Relaxed structures: Ni2Au

In Ni2Au, every Ni atom was replaced by Ir or Pt. Each began in the structure of Ni2Au, and the atoms and the lattice relaxed within its symmetry.

Ni2Au (Fd-3m), relaxed in r2SCAN (our DFT code):
{"group": "Fd-3m", "origin": 2, "cell": {"a": 6.716}, "sites": [["Au", "8b", 0.125, 0.125, 0.625], ["Ni", "16c", 0, 0, 0]]}

Ni2Au (Fd-3m), relaxed in PBEsol (our DFT code):
{"group": "Fd-3m", "origin": 2, "cell": {"a": 6.685}, "sites": [["Au", "8b", 0.125, 0.125, 0.625], ["Ni", "16c", 0, 0, 0]]}

Ni2Au (Fd-3m), relaxed in AM05 (VASP):
{"group": "Fd-3m", "origin": 2, "cell": {"a": 6.673}, "sites": [["Au", "8b", 0.125, 0.125, 0.625], ["Ni", "16c", 0, 0, 0]]}

Ni2Au (Fd-3m), relaxed in r2SCAN+rVV10 (our DFT code):
{"group": "Fd-3m", "origin": 2, "cell": {"a": 6.687}, "sites": [["Au", "8b", 0.125, 0.125, 0.625], ["Ni", "16c", 0, 0, 0]]}

Ni2Au (Fd-3m), relaxed in r2SCAN-L (VASP):
{"group": "Fd-3m", "origin": 2, "cell": {"a": 6.774}, "sites": [["Au", "8b", 0.125, 0.125, 0.625], ["Ni", "16c", 0, 0, 0]]}

Ni2Au (Fd-3m), relaxed in HSE06 (our DFT code):
{"group": "Fd-3m", "origin": 2, "cell": {"a": 6.725}, "sites": [["Au", "8b", 0.125, 0.125, 0.625], ["Ni", "16c", 0, 0, 0]]}

Ir2Au (Fd-3m), spin-polarized, unstable to distortion according to a learned potential, relaxed in r2SCAN (our DFT code):
{"group": "Fd-3m", "origin": 2, "cell": {"a": 7.34}, "sites": [["Au", "8b", 0.125, 0.125, 0.625], ["Ir", "16c", 0, 0, 0]]}

Ir2Au (Fd-3m), spin-polarized, unstable to distortion according to a learned potential, relaxed in PBEsol (our DFT code):
{"group": "Fd-3m", "origin": 2, "cell": {"a": 7.285}, "sites": [["Au", "8b", 0.125, 0.125, 0.625], ["Ir", "16c", 0, 0, 0]]}

Ir2Au (Fd-3m), spin-polarized, unstable to distortion according to a learned potential, relaxed in AM05 (VASP):
{"group": "Fd-3m", "origin": 2, "cell": {"a": 7.273}, "sites": [["Au", "8b", 0.125, 0.125, 0.625], ["Ir", "16c", 0, 0, 0]]}

Ir2Au (Fd-3m), spin-polarized, unstable to distortion according to a learned potential, relaxed in r2SCAN+rVV10 (our DFT code):
{"group": "Fd-3m", "origin": 2, "cell": {"a": 7.311}, "sites": [["Au", "8b", 0.125, 0.125, 0.625], ["Ir", "16c", 0, 0, 0]]}

Ir2Au (Fd-3m), spin-polarized, unstable to distortion according to a learned potential, relaxed in r2SCAN-L (VASP):
{"group": "Fd-3m", "origin": 2, "cell": {"a": 7.399}, "sites": [["Au", "8b", 0.125, 0.125, 0.625], ["Ir", "16c", 0, 0, 0]]}

Ir2Au (Fd-3m), spin-polarized, unstable to distortion according to a learned potential, relaxed in HSE06 (our DFT code):
{"group": "Fd-3m", "origin": 2, "cell": {"a": 7.318}, "sites": [["Au", "8b", 0.125, 0.125, 0.625], ["Ir", "16c", 0, 0, 0]]}

Pt2Au (Fd-3m), unstable to distortion according to a learned potential, relaxed in AM05 (VASP):
{"group": "Fd-3m", "origin": 2, "cell": {"a": 7.351}, "sites": [["Au", "8b", 0.125, 0.125, 0.625], ["Pt", "16c", 0, 0, 0]]}

Pt2Au (Fd-3m), unstable to distortion according to a learned potential, relaxed in r2SCAN+rVV10 (our DFT code):
{"group": "Fd-3m", "origin": 2, "cell": {"a": 7.388}, "sites": [["Au", "8b", 0.125, 0.125, 0.625], ["Pt", "16c", 0, 0, 0]]}

Pt2Au (Fd-3m), unstable to distortion according to a learned potential, relaxed in r2SCAN-L (VASP):
{"group": "Fd-3m", "origin": 2, "cell": {"a": 7.489}, "sites": [["Au", "8b", 0.125, 0.125, 0.625], ["Pt", "16c", 0, 0, 0]]}

Ir2Au (Fd-3m), held on the lattice of Ni2Au, relaxed in r2SCAN (our DFT code):
{"group": "Fd-3m", "origin": 2, "cell": {"a": 6.716}, "sites": [["Au", "8b", 0.125, 0.125, 0.625], ["Ir", "16c", 0, 0, 0]]}

Ir2Au (Fd-3m), held on the lattice of Ni2Au, relaxed in PBEsol (our DFT code):
{"group": "Fd-3m", "origin": 2, "cell": {"a": 6.685}, "sites": [["Au", "8b", 0.125, 0.125, 0.625], ["Ir", "16c", 0, 0, 0]]}

Ir2Au (Fd-3m), held on the lattice of Ni2Au, relaxed in AM05 (VASP):
{"group": "Fd-3m", "origin": 2, "cell": {"a": 6.673}, "sites": [["Au", "8b", 0.125, 0.125, 0.625], ["Ir", "16c", 0, 0, 0]]}

Ir2Au (Fd-3m), held on the lattice of Ni2Au, relaxed in r2SCAN+rVV10 (our DFT code):
{"group": "Fd-3m", "origin": 2, "cell": {"a": 6.687}, "sites": [["Au", "8b", 0.125, 0.125, 0.625], ["Ir", "16c", 0, 0, 0]]}

Ir2Au (Fd-3m), held on the lattice of Ni2Au, relaxed in r2SCAN-L (VASP):
{"group": "Fd-3m", "origin": 2, "cell": {"a": 6.774}, "sites": [["Au", "8b", 0.125, 0.125, 0.625], ["Ir", "16c", 0, 0, 0]]}

Ir2Au (Fd-3m), held on the lattice of Ni2Au, relaxed in HSE06 (our DFT code):
{"group": "Fd-3m", "origin": 2, "cell": {"a": 6.725}, "sites": [["Au", "8b", 0.125, 0.125, 0.625], ["Ir", "16c", 0, 0, 0]]}
